Relaxed structures: In3GaAs4

In In3GaAs4, every As atom was replaced by N, P or Sb. Each began in the structure of In3GaAs4, and the atoms and the lattice relaxed within its symmetry.

In3GaAs4 (P-43m), relaxed in PBE+D3 (CP2K):
{"group": "P-43m", "cell": {"a": 6.053}, "sites": [["As", "4e", 0.2401, 0.2401, 0.2401], ["Ga", "1a", 0, 0, 0], ["In", "3c", 0, 0.5, 0.5]]}

In3GaSb4 (P-43m), relaxed in PBE+D3 (CP2K):
{"group": "P-43m", "cell": {"a": 6.495}, "sites": [["Ga", "1a", 0, 0, 0], ["In", "3c", 0, 0.5, 0.5], ["Sb", "4e", 0.2414, 0.2414, 0.2414]]}
